Relaxed structures: TaNbO5

Biaxial strain was applied to TaNbO5 in the (010) plane. Positive strain is tensile. Indices refer to the conventional cell of the ordered crystal (Pmc21). The atoms and the rest of the lattice relaxed, so that the only stress is the imposed one.

TaNbO5 (Pmc21), relaxed in PBEsol (VASP):
{"group": "Pmc2_1", "cell": {"a": 3.558, "b": 5.683, "c": 11.972}, "sites": [["Nb", "2b", 0.5, 0.0938, 0.3589], ["O", "2a", 0, 0.0189, 0.8855], ["O", "2a", 0, 0.478, 0.1138], ["O", "2b", 0.5, 0.155, 0.734], ["O", "2b", 0.5, 0.2501, 0.4998], ["O", "2b", 0.5, 0.3447, 0.2663], ["Ta", "2b", 0.5, 0.4082, 0.6417]]}

TaNbO5 (Pmc21), -1.2% biaxial strain in the (010) plane, relaxed in PBEsol (VASP):
{"group": "Pmc2_1", "cell": {"a": 3.516, "b": 5.683, "c": 11.828}, "sites": [["Nb", "2b", 0.5, 0.0807, 0.3607], ["O", "2a", 0, 0.0354, 0.8912], ["O", "2a", 0, 0.4615, 0.1081], ["O", "2b", 0.5, 0.1733, 0.7368], ["O", "2b", 0.5, 0.2502, 0.4998], ["O", "2b", 0.5, 0.3263, 0.2636], ["Ta", "2b", 0.5, 0.4212, 0.6398]]}

TaNbO5 (Pmc21), +1.2% biaxial strain in the (010) plane, relaxed in PBEsol (VASP) (doubtful):
{"group": "Pmc2_1", "cell": {"a": 3.601, "b": 5.693, "c": 12.115}, "sites": [["Nb", "2b", 0.5, 0.1114, 0.3566], ["O", "2a", 0, 0.0028, 0.3789], ["O", "2a", 0, 0.4998, 0.1204], ["O", "2b", 0.5, 0.1303, 0.7304], ["O", "2b", 0.5, 0.2501, 0.4998], ["O", "2b", 0.5, 0.3693, 0.2699], ["Ta", "2b", 0.5, 0.3905, 0.644]]}

TaNbO5 (Pmc21), +2.4% biaxial strain in the (010) plane, relaxed in PBEsol (VASP) (doubtful):
{"group": "Pmc2_1", "cell": {"a": 3.644, "b": 5.692, "c": 12.259}, "sites": [["Nb", "2b", 0.5, 0.1315, 0.3543], ["O", "2a", 0, 0.0277, 0.3722], ["O", "2a", 0, 0.4755, 0.6271], ["O", "2b", 0.5, 0.1027, 0.7267], ["O", "2b", 0.5, 0.25, 0.4998], ["O", "2b", 0.5, 0.3969, 0.2736], ["Ta", "2b", 0.5, 0.3704, 0.6463]]}

TaNbO5 (Pmc21), +2.4% biaxial strain in the (010) plane, other dimensions held, relaxed in PBEsol (VASP):
{"group": "Pmc2_1", "cell": {"a": 3.644, "b": 5.683, "c": 12.259}, "sites": [["Nb", "2b", 0.5, 0.1306, 0.3544], ["O", "2a", 0, 0.0265, 0.3725], ["O", "2a", 0, 0.4767, 0.6269], ["O", "2b", 0.5, 0.1037, 0.7267], ["O", "2b", 0.5, 0.2501, 0.4998], ["O", "2b", 0.5, 0.3959, 0.2735], ["Ta", "2b", 0.5, 0.3714, 0.6462]]}
